Relaxed structures: Sn2TaNbO7

A uniaxial stress strained Sn2TaNbO7 along [001]. Positive strain is tensile. Indices refer to the conventional cell of the ordered crystal (Cm). The atoms and the rest of the lattice relaxed, so that the only stress is the imposed one.

Sn2TaNbO7 (Cm), +1% uniaxial strain along [001], relaxed in r2SCAN (doubtful: two programs disagree under PBEsol):
{"group": "Cm", "cell": {"a": 8.082, "b": 6.997, "c": 5.534, "beta": 93.98}, "sites": [["Nb", "2a", 0.2604, 0.5, 0.4913], ["O", "2a", 0.003, 0, 0.4921], ["O", "2a", 0.1135, 0.5, 0.2027], ["O", "2a", 0.3885, 0, 0.8021], ["O", "4b", 0.2015, 0.3019, 0.6873], ["O", "4b", 0.3081, 0.1882, 0.2965], ["Sn", "4b", 0.487, 0.2399, 0.0155], ["Ta", "2a", 0.2415, 0, 0.5132]]}

Sn2TaNbO7 (Cm), +1% uniaxial strain along [001], relaxed in PBEsol (doubtful: two programs disagree under PBEsol):
{"group": "Cm", "cell": {"a": 8.092, "b": 6.87, "c": 5.501, "beta": 93.66}, "sites": [["Nb", "2a", 0.2599, 0.5, 0.4894], ["O", "2a", 0.0013, 0, 0.4946], ["O", "2a", 0.1099, 0.5, 0.2074], ["O", "2a", 0.3941, 0, 0.7955], ["O", "4b", 0.2026, 0.2991, 0.6945], ["O", "4b", 0.3038, 0.1929, 0.2936], ["Sn", "4b", 0.4907, 0.2453, 0.011], ["Ta", "2a", 0.2406, 0, 0.5151]]}

Sn2TaNbO7 (Cm), +2% uniaxial strain along [001], relaxed in r2SCAN (doubtful: two programs disagree under PBEsol):
{"group": "Cm", "cell": {"a": 8.068, "b": 6.97, "c": 5.589, "beta": 94.1}, "sites": [["Nb", "2a", 0.2607, 0.5, 0.4895], ["O", "2a", 0.0036, 0, 0.4905], ["O", "2a", 0.1143, 0.5, 0.2019], ["O", "2a", 0.3876, 0, 0.8042], ["O", "4b", 0.2017, 0.3009, 0.683], ["O", "4b", 0.3094, 0.1879, 0.2978], ["Sn", "4b", 0.4847, 0.2399, 0.0185], ["Ta", "2a", 0.2421, 0, 0.5153]]}

Sn2TaNbO7 (Cm), +2% uniaxial strain along [001], relaxed in PBEsol (doubtful: two programs disagree under PBEsol):
{"group": "Cm", "cell": {"a": 8.074, "b": 6.849, "c": 5.556, "beta": 93.71}, "sites": [["Nb", "2a", 0.2601, 0.5, 0.4876], ["O", "2a", 0.0017, 0, 0.4931], ["O", "2a", 0.1113, 0.5, 0.2058], ["O", "2a", 0.393, 0, 0.798], ["O", "4b", 0.2023, 0.2984, 0.6903], ["O", "4b", 0.3054, 0.1923, 0.2952], ["Sn", "4b", 0.4888, 0.2452, 0.0136], ["Ta", "2a", 0.241, 0, 0.5172]]}

Sn2TaNbO7 (Cm), +3% uniaxial strain along [001], relaxed in r2SCAN (doubtful: two programs disagree under PBEsol):
{"group": "Cm", "cell": {"a": 8.057, "b": 6.946, "c": 5.644, "beta": 94.27}, "sites": [["Nb", "2a", 0.261, 0.5, 0.4877], ["O", "2a", 0.0042, 0, 0.489], ["O", "2a", 0.115, 0.5, 0.2011], ["O", "2a", 0.3868, 0, 0.8063], ["O", "4b", 0.202, 0.3, 0.6787], ["O", "4b", 0.3107, 0.1875, 0.299], ["Sn", "4b", 0.4825, 0.2399, 0.0216], ["Ta", "2a", 0.2426, 0, 0.5173]]}

Sn2TaNbO7 (Cm), +3% uniaxial strain along [001], relaxed in PBEsol (doubtful: two programs disagree under PBEsol):
{"group": "Cm", "cell": {"a": 8.057, "b": 6.831, "c": 5.61, "beta": 93.8}, "sites": [["Nb", "2a", 0.2603, 0.5, 0.4859], ["O", "2a", 0.0022, 0, 0.4916], ["O", "2a", 0.1125, 0.5, 0.2043], ["O", "2a", 0.3918, 0, 0.8004], ["O", "4b", 0.2021, 0.2977, 0.6861], ["O", "4b", 0.307, 0.1918, 0.2968], ["Sn", "4b", 0.4868, 0.2449, 0.0164], ["Ta", "2a", 0.2415, 0, 0.5192]]}

Sn2TaNbO7 (Cm), +3% uniaxial strain along [001], other dimensions held, relaxed in r2SCAN (doubtful: two programs disagree under PBEsol):
{"group": "Cm", "cell": {"a": 8.097, "b": 7.027, "c": 5.644, "beta": 93.96}, "sites": [["Nb", "2a", 0.2613, 0.5, 0.4891], ["O", "2a", 0.0047, 0, 0.4896], ["O", "2a", 0.1158, 0.5, 0.202], ["O", "2a", 0.3845, 0, 0.8056], ["O", "4b", 0.2022, 0.3021, 0.6784], ["O", "4b", 0.3107, 0.1858, 0.2994], ["Sn", "4b", 0.4828, 0.2369, 0.0215], ["Ta", "2a", 0.2423, 0, 0.5153]]}

Sn2TaNbO7 (Cm), +3% uniaxial strain along [001], other dimensions held, relaxed in PBEsol (doubtful: two programs disagree under PBEsol):
{"group": "Cm", "cell": {"a": 8.116, "b": 6.89, "c": 5.61, "beta": 93.76}, "sites": [["Nb", "2a", 0.2613, 0.5, 0.4873], ["O", "2a", 0.0028, 0, 0.4912], ["O", "2a", 0.1135, 0.5, 0.2056], ["O", "2a", 0.3898, 0, 0.8002], ["O", "4b", 0.203, 0.2988, 0.6844], ["O", "4b", 0.3072, 0.1901, 0.2966], ["Sn", "4b", 0.4856, 0.2425, 0.018], ["Ta", "2a", 0.241, 0, 0.5177]]}
